Relaxed structures: MoPd2

Films of MoPd2 were cut with (001), (100) or (110) faces. Each has the bulk's composition, and bare surfaces. Indices refer to the conventional cell of the ordered crystal (Cmcm). On the hexagonal axes of the simpler crystal in which Mo and Pd aren't told apart, (001) is of the type {0001}, (100) is of the type {11-20} and (110) is of the type {11-20}. The in-plane lattice was held at the bulk's, and all atoms relaxed.

The (001) surface of MoPd2 (Cmcm), 11.1 Å film, relaxed in r2SCAN:
15
Lattice="4.7851 0.0052 0 -2.3513 4.1676 0 0 0 21.8798" pbc="T T F"
Pd 2.803 2.039 6.427
Pd 0.394 3.443 6.427
Mo 0.345 0.591 6.67
Mo 2.046 3.508 8.625
Pd 2.018 0.719 8.717
Pd -0.368 2.111 8.717
Mo 0.459 0.786 10.94
Pd 2.858 2.178 10.94
Pd 0.488 3.56 10.94
Pd 2.018 0.719 13.163
Pd -0.368 2.111 13.163
Mo 2.046 3.508 13.255
Mo 0.345 0.591 15.21
Pd 2.803 2.039 15.453
Pd 0.394 3.443 15.453

The (001) surface of MoPd2 (Cmcm), 11.1 Å film, relaxed in PBEsol:
15
Lattice="4.7537 0 0 -2.3403 4.1377 0 0 0 21.8798" pbc="T T F"
Pd 2.785 2.035 6.466
Pd 0.4 3.426 6.466
Mo 0.358 0.614 6.669
Mo 2.019 3.461 8.646
Pd 1.995 0.701 8.728
Pd -0.372 2.082 8.728
Mo 0.448 0.769 10.94
Pd 2.829 2.152 10.94
Pd 0.48 3.521 10.94
Pd 1.995 0.701 13.152
Pd -0.372 2.082 13.152
Mo 2.019 3.461 13.233
Mo 0.358 0.614 15.211
Pd 2.785 2.035 15.414
Pd 0.4 3.426 15.414

The (110) surface of MoPd2 (Cmcm), 8.3 Å film, relaxed in r2SCAN:
12
Lattice="4.461 0 0 0 4.7851 0 0 0 19.9233" pbc="T T F"
Pd 3.346 2.85 6.467
Mo 1.115 4.218 6.814
Pd 3.346 0.399 7.79
Pd 1.115 1.889 7.877
Mo 3.346 2.766 9.172
Pd 1.115 4.31 9.326
Pd 3.346 0.401 10.598
Mo 1.115 1.946 10.752
Pd 3.346 2.822 12.046
Pd 1.115 4.312 12.133
Mo 3.346 0.493 13.109
Pd 1.115 1.861 13.456

The (110) surface of MoPd2 (Cmcm), 8.3 Å film, relaxed in PBEsol:
12
Lattice="4.4399 0 0 0 4.7537 0 0 0 19.9233" pbc="T T F"
Pd 3.33 2.833 6.5
Mo 1.11 4.197 6.82
Pd 3.33 0.4 7.816
Pd 1.11 1.878 7.896
Mo 3.33 2.759 9.171
Pd 1.11 4.278 9.328
Pd 3.33 0.403 10.595
Mo 1.11 1.921 10.752
Pd 3.33 2.803 12.027
Pd 1.11 4.281 12.107
Mo 3.33 0.484 13.103
Pd 1.11 1.848 13.424
